Relaxed structures: PtCuAl2

In PtCuAl2, every Pt atom was replaced by Ni, Rh or Ir. Each began in the structure of PtCuAl2, and the atoms and the lattice relaxed within its symmetry.

PtCuAl2 (P4mm), relaxed in BLYP (SIESTA):
{"group": "P4mm", "cell": {"a": 2.886, "c": 7.474}, "sites": [["Al", "1a", 0, 0, 0.0216], ["Al", "1b", 0.5, 0.5, 0.73], ["Cu", "1a", 0, 0, 0.5048], ["Pt", "1b", 0.5, 0.5, 0.2436]]}

NiCuAl2 (P4mm), unstable to distortion according to a learned potential, relaxed in r2SCAN (VASP):
{"group": "P4mm", "cell": {"a": 3.124, "c": 5.2}, "sites": [["Al", "1a", 0, 0, 0.0345], ["Al", "1b", 0.5, 0.5, 0.7242], ["Cu", "1a", 0, 0, 0.5075], ["Ni", "1b", 0.5, 0.5, 0.2338]]}

NiCuAl2 (P4mm), unstable to distortion according to a learned potential, relaxed in PBEsol (VASP):
{"group": "P4mm", "cell": {"a": 3.136, "c": 5.174}, "sites": [["Al", "1a", 0, 0, 0.0353], ["Al", "1b", 0.5, 0.5, 0.7229], ["Cu", "1a", 0, 0, 0.508], ["Ni", "1b", 0.5, 0.5, 0.2338]]}

NiCuAl2 (P4mm), unstable to distortion according to a learned potential, relaxed in BLYP (SIESTA):
{"group": "P4mm", "cell": {"a": 3.247, "c": 5.223}, "sites": [["Al", "1a", 0, 0, 0.0365], ["Al", "1b", 0.5, 0.5, 0.7229], ["Cu", "1a", 0, 0, 0.514], ["Ni", "1b", 0.5, 0.5, 0.2267]]}

RhCuAl2 (P4mm), unstable to distortion according to a learned potential, relaxed in r2SCAN (VASP):
{"group": "P4mm", "cell": {"a": 3.191, "c": 5.328}, "sites": [["Al", "1a", 0, 0, 0.0248], ["Al", "1b", 0.5, 0.5, 0.7229], ["Cu", "1a", 0, 0, 0.5235], ["Rh", "1b", 0.5, 0.5, 0.2287]]}

RhCuAl2 (P4mm), unstable to distortion according to a learned potential, relaxed in PBEsol (VASP):
{"group": "P4mm", "cell": {"a": 3.201, "c": 5.287}, "sites": [["Al", "1a", 0, 0, 0.0263], ["Al", "1b", 0.5, 0.5, 0.7218], ["Cu", "1a", 0, 0, 0.5227], ["Rh", "1b", 0.5, 0.5, 0.2292]]}

RhCuAl2 (P4mm), unstable to distortion according to a learned potential, relaxed in BLYP (SIESTA):
{"group": "P4mm", "cell": {"a": 3.333, "c": 5.332}, "sites": [["Al", "1a", 0, 0, 0.0297], ["Al", "1b", 0.5, 0.5, 0.7202], ["Cu", "1a", 0, 0, 0.5278], ["Rh", "1b", 0.5, 0.5, 0.2223]]}

IrCuAl2 (P4mm), unstable to distortion according to a learned potential, relaxed in PBEsol (VASP):
{"group": "P4mm", "cell": {"a": 3.216, "c": 5.281}, "sites": [["Al", "1a", 0, 0, 0.0218], ["Al", "1b", 0.5, 0.5, 0.7229], ["Cu", "1a", 0, 0, 0.5263], ["Ir", "1b", 0.5, 0.5, 0.229]]}

IrCuAl2 (P4mm), unstable to distortion according to a learned potential, relaxed in BLYP (SIESTA):
{"group": "P4mm", "cell": {"a": 3.342, "c": 5.327}, "sites": [["Al", "1a", 0, 0, 0.0264], ["Al", "1b", 0.5, 0.5, 0.7207], ["Cu", "1a", 0, 0, 0.5306], ["Ir", "1b", 0.5, 0.5, 0.2223]]}

NiCuAl2 (P4mm), held on the lattice of PtCuAl2, relaxed in r2SCAN (VASP):
{"group": "P4mm", "cell": {"a": 2.802, "c": 7.268}, "sites": [["Al", "1a", 0, 0, 0.0455], ["Al", "1b", 0.5, 0.5, 0.7231], ["Cu", "1a", 0, 0, 0.4819], ["Ni", "1b", 0.5, 0.5, 0.2495]]}

NiCuAl2 (P4mm), held on the lattice of PtCuAl2, relaxed in PBEsol (VASP):
{"group": "P4mm", "cell": {"a": 2.797, "c": 7.273}, "sites": [["Al", "1a", 0, 0, 0.0483], ["Al", "1b", 0.5, 0.5, 0.7194], ["Cu", "1a", 0, 0, 0.4802], ["Ni", "1b", 0.5, 0.5, 0.2522]]}

NiCuAl2 (P4mm), held on the lattice of PtCuAl2, relaxed in BLYP (SIESTA):
{"group": "P4mm", "cell": {"a": 2.887, "c": 7.469}, "sites": [["Al", "1a", 0, 0, 0.0599], ["Al", "1b", 0.5, 0.5, 0.7111], ["Cu", "1a", 0, 0, 0.4786], ["Ni", "1b", 0.5, 0.5, 0.2504]]}
